Computed properties of Ca2IrO3 (Immm)

Ca2IrO3 was derived from Ba2IrO3 (Immm) by replacing Ba by Ca.

Structure relaxed by r2SCAN in our DFT code. Relaxed separately: the hybrid HSE06 (our DFT code), PBEsol (our DFT code) and the machine-learned potential SevenNet-0.

Computing times, on virtual CPUs of a shared AMD EPYC server
Method | k-points | One run
r2SCAN (our DFT code) | 10×10×10 | 52 s on 1 CPU
PBEsol (our DFT code) | 10×10×10 | 41 s on 1 CPU
r2SCAN (our DFT code, second run) | 10×10×10 | 30 s on 1 CPU
r2SCAN-L (VASP) | 10×10×10 | not given
HSE06 (our DFT code) | 8×8×8 | 44 s on 4 CPUs
SevenNet-0 | n/a | under 1 s on 1 CPU
One run is the wall time to compute the 6-atom cell from scratch, at fixed geometry with those k-points, plus any analysis of its bands, orbitals and charges, which differs between methods.

A machine-learned potential finds that this structure, once disturbed, distorts and gains at least 6 meV per atom. HSE06 tends to make a metal's bands too wide and its moments too large, so a GGA is often nearer to measurement. The density of states is a broadened average over interpolated bands, and can be 20% or more from the value at the Fermi level itself.

The crystal is orthorhombic (Immm). Its primitive cell in extended XYZ format, in Å:
6
Lattice="-3.8108 0 0 0 3.2857 0 1.9054 -1.6428 -6.2404" pbc="T T T"
O -1.905 0 0
O -1.905 1.643 -4.165
O 0 0 -2.076
Ca -1.905 1.643 -1.895
Ca 0 0 -4.346
Ir 0 0 0

Property | r2SCAN | HSE06 | PBEsol | SevenNet-0
Formation energy (eV/atom) | −2.234 | −2.038 | −2.094 | −2.016
Volume per atom (Å³) | 13.02 | 12.93 | 12.81 | 13.67
Bulk modulus (GPa) | n/a | n/a | 130 | 114
Density of states at E_F (states/eV per atom) | 0.36 | 0.27 | 0.35 | n/a
Highest phonon at Γ (cm⁻¹) | 838 | 849 | 855 | 724

It has no band gap in r2SCAN, and the states at the Fermi level are mainly Ir d and O p. It has none in HSE06 either.

At 0 K, r2SCAN finds no imaginary vibration at the zone centre, though SevenNet-0 finds it unstable, with imaginary vibration in a supercell of 24 atoms (down to 126i cm⁻¹).